Relaxed structures: PbTiO3

In PbTiO3, a fraction x of the Pb atoms was replaced by Mg. Every composition used one cell of 10 atoms with 2 of these sites, and the atoms and the lattice relaxed.

MgPbTi2O6 (I4mm), unstable to distortion according to a learned potential, relaxed in PBEsol (VASP):
{"group": "I4mm", "cell": {"a": 5.334, "c": 8.999}, "sites": [["Mg", "2a", 0, 0, 0.1414], ["O", "4b", 0, 0.5, 0.485], ["O", "8c", 0.2452, 0.2452, 0.234], ["Pb", "2a", 0, 0, 0.5584], ["Ti", "4b", 0, 0.5, 0.2922]]}
